Relaxed structures: HfO2

The crystal structure of HfO2 was changed from fluorite to P21/c, Pca21 or rutile. The composition was held, and the atoms and the lattice relaxed within each structure's symmetry.

HfO2 (Fm-3m), unstable to distortion according to a learned potential, relaxed in PBE (CP2K):
{"group": "Fm-3m", "cell": {"a": 5.058}, "sites": [["Hf", "4a", 0, 0, 0], ["O", "8c", 0.25, 0.25, 0.25]]}

HfO2 (P21/c), relaxed in PBE (CP2K):
{"group": "P2_1/c", "cell": {"a": 5.125, "b": 5.17, "c": 5.307, "beta": 99.43}, "sites": [["Hf", "4e", 0.2747, 0.0418, 0.2084], ["O", "4e", 0.0667, 0.1728, 0.8497], ["O", "4e", 0.4498, 0.7431, 0.9765]]}

HfO2 (Pca21), relaxed in PBE (CP2K):
{"group": "Pca2_1", "cell": {"a": 5.255, "b": 5.034, "c": 5.066}, "sites": [["Hf", "4a", 0.0321, 0.7344, 0.7509], ["O", "4a", 0.1358, 0.934, 0.1056], ["O", "4a", 0.2276, 0.4647, 0.4995]]}
